Na2Li2CrO4 (Cmcm)

The starting structure is that of Li4TiO4 (Cmcm), with Ti replaced by Cr, and the Li on one of its sites replaced by Na.

Method
VASP relaxed the atoms and the lattice in PBE+U, with PBE PAW potentials (Li_sv, O, Na_pv, Cr_pv), a 520 eV cutoff, Gaussian smearing of 0.05 eV, U = 3.7 eV on Cr d and 4×4×4 k-points along the computed cell's own vectors. r2SCAN was run once at that geometry, with no U, from the same starting spins. Its potential for Cr has the 3p shell in the core. The spins are collinear and spin–orbit coupling is left out, so no moment has an orbital part. An atom's moment is the part within a sphere round it, so the atoms' moments needn't add up to the cell's. In a test, such moments on V to Ni lay typically 0.2 to 0.4 μB from measured ordered moments. In a test, a search of spin orders like the one below ended with antiparallel spins for three in four known antiferromagnets, and with parallel ones for seven in eight ferromagnets.

Computing times, on virtual CPUs of a shared server
Method | k-points | Work | Runs | Total CPU time
PBE+U (VASP) | 4×4×4 | 1 cell of 18 atoms, relaxed | 3 | 20 min
r2SCAN (VASP) | 4×4×4 | 1 cell of 18 atoms, fixed geometry | 1 | 18 min
A total includes any relaxation, mostly from another method's geometry, and further runs for band edges, spin states, other properties or references, whose cells and meshes can differ.

The PBE+U formation energy is against the pure elements, each relaxed by the same method but with no U on Cr. It includes the fitted corrections of Wang et al. (2021) that the Materials Project uses: −0.687 eV for each O and −1.999 eV for each Cr. In a test on known compounds, such values lay typically 0.05 eV per atom from measured enthalpies, and over 0.18 in one case of ten. It doesn't show whether the crystal is stable against other compounds.

Structure
The crystal is orthorhombic, Cmcm (No. 63), with a = 8.138 Å, b = 8.297 Å, c = 6.342 Å. These and the sites are of the conventional cell, and the computed one has 18 atoms.

Element | Site | Position | Spin moment in PBE+U (μB) | Spin moment in r2SCAN (μB)
Li | 8e | 0.1573, 0, 0 | 0.00 | 0.00
O | 8g | 0.1893, 0.4415, 1/4 | −0.01 | 0.01
O | 8f | 0, 0.1867, 0.0283 | −0.01 | 0.01
Na | 8g | 0.3412, 0.2112, 1/4 | 0.00 | 0.00
Cr | 4c | 0, 0.3259, 1/4 | 1.99 | 1.88

Results
Net spin moment of the 18-atom cell: PBE+U gives 4.00 μB, r2SCAN gives 4.00 μB
Formation energy: PBE+U gives −2.024 eV/atom
Volume: PBE+U gives 11.89 Å³ per atom

In PBE+U the state given has parallel spins, and a gap at the computed k-points. Its spins started with sizes of 4 μB on Cr. The crystal was first relaxed from a start with parallel spins, and one other pattern of signs was then tried at that geometry. The first state is the one given. The other had antiparallel spins that cancel, and lay 2 meV per atom of Cr above it. So small a difference leaves the true order open. The relaxation kept the symmetry of the atoms and their starting spins. Any distortions of under 0.02 Å were then averaged out.